Relaxed structures: Hg2PF

In Hg2PF, every F atom was replaced by H, Cl or Br. Each began in the structure of Hg2PF, and the atoms and the lattice relaxed within its symmetry.

Hg2PF (R3m), unstable to distortion according to a learned potential, relaxed in PBEsol (Quantum ESPRESSO):
{"group": "R3m", "cell": {"a": 4.218, "c": 18.0}, "sites": [["F", "3a", 0, 0, 0.3746], ["Hg", "3a", 0, 0, 0.5137], ["Hg", "3a", 0, 0, 0.9985], ["P", "3a", 0, 0, 0.8632]]}

Hg2PCl (R3m), unstable to distortion according to a learned potential, relaxed in PBEsol (Quantum ESPRESSO):
{"group": "R3m", "cell": {"a": 4.276, "c": 21.104}, "sites": [["Cl", "3a", 0, 0, 0.3777], ["Hg", "3a", 0, 0, 0.5235], ["Hg", "3a", 0, 0, 0.9819], ["P", "3a", 0, 0, 0.8669]]}

Hg2PBr (R3m), relaxed in PBEsol (Quantum ESPRESSO):
{"group": "R3m", "cell": {"a": 4.3, "c": 21.916}, "sites": [["Br", "3a", 0, 0, 0.6213], ["Hg", "3a", 0, 0, 0.0218], ["Hg", "3a", 0, 0, 0.4745], ["P", "3a", 0, 0, 0.1324]]}

Hg2PH (R3m), held on the lattice of Hg2PF, relaxed in PBEsol (Quantum ESPRESSO):
{"group": "R3m", "cell": {"a": 4.218, "c": 17.997}, "sites": [["H", "3a", 0, 0, 0.6118], ["Hg", "3a", 0, 0, 0.5103], ["Hg", "3a", 0, 0, 0.9945], ["P", "3a", 0, 0, 0.1334]]}
